Relaxed structures: Ni6GeSi

In Ni6GeSi, a fraction x of the Si atoms was replaced by Al. Every composition used one cell of 16 atoms with 2 of these sites, and the atoms and the lattice relaxed.

Ni6GeAl (P4/mmm), spin-polarized, relaxed in PBE (VASP):
{"group": "P4/mmm", "cell": {"a": 3.572, "c": 7.149}, "sites": [["Al", "1b", 0, 0, 0.5], ["Ge", "1a", 0, 0, 0], ["Ni", "1c", 0.5, 0.5, 0], ["Ni", "1d", 0.5, 0.5, 0.5], ["Ni", "4i", 0, 0.5, 0.25]]}
